Trigonal Bi2SbS from first principles

This crystal was built from Bi2AsS (R-3m) by replacing As by Sb.

Method
We optimised the atoms and lattice with plane-wave r2SCAN in VASP, keeping the symmetry. We then ran the hybrid HSE06 (VASP) on the result. For comparison we relaxed it with PBEsol (GPAW).

Computing times, on virtual CPUs of a shared Intel Xeon server
Method | k-points | One run
r2SCAN (VASP) | 10×10×10 | not given
r2SCAN (GPAW) | 10×10×10 | 5.9 min on 8 CPUs
PBEsol (GPAW) | 10×10×10 | 3.3 min on 4 CPUs
SCAN (VASP) | 10×10×10 | not given
HSE06 (VASP) | 8×8×8 | not given
RPA@r2SCAN (VASP) | n/a | not given
One run is the wall time to compute the 4-atom cell from scratch, at fixed geometry with those k-points, plus any analysis of its bands, orbitals and charges, which differs between methods. HSE06 (VASP) takes its exact exchange from every second k-point along each axis. The RPA's time for a cell covers about twenty starts of its program, on the primitive cell and several k-meshes, which count as one run.

The cell's proportions changed by 28% as it relaxed. A machine-learned potential finds that this structure, once disturbed, distorts and gains at least 10 meV per atom. The formation energy's elemental references include the S8 molecule. The Fermi velocity is from interpolated bands, which at times puts it 10 to 20% too low. HSE06 tends to make a metal's bands too wide and its moments too large, so a GGA is often nearer to measurement. The density of states is a broadened average over interpolated bands, and can be 20% or more from the value at the Fermi level itself.

Structure
{"space_group": "R-3m (No. 166, hexagonal axes)", "abc_angstrom": [4.48, 4.48, 19.738], "angles": [90, 90, 120], "sites": [["S", "3b", 0, 0, 0.5], ["Sb", "3a", 0, 0, 0], ["Bi", "6c", 0, 0, 0.2441]]}

Stability
The RPA's numerical error is about 5 meV per atom in a crystal with a clear gap and 15 in one without, or at times three times that, so it doesn't resolve smaller differences. In RPA@r2SCAN (VASP), at the r2SCAN geometry, this crystal's formation energy from the elements is −0.061 eV/atom.

Properties
Formation energy (eV/atom): r2SCAN gives −0.029, PBEsol gives −0.077
Volume per atom (Å³): r2SCAN gives 28.58, PBEsol gives 27.58
Density of states at E_F (states/eV per atom): r2SCAN gives 0.58, HSE06 gives 0.52, PBEsol gives 0.55
Mean Fermi velocity (10⁵ m/s): r2SCAN gives 8.9, HSE06 gives 9.7, PBEsol gives 9.1

It has no band gap in r2SCAN, and the states at the Fermi level are mainly Bi p. It has none in HSE06 either. With 14×14×14 k-points in place of 10×10×10, r2SCAN gives a density of states at E_F of 0.53 states/eV per atom. The machine-learned potential SevenNet-l3i5 has no result, as it relaxes the parent to another structure.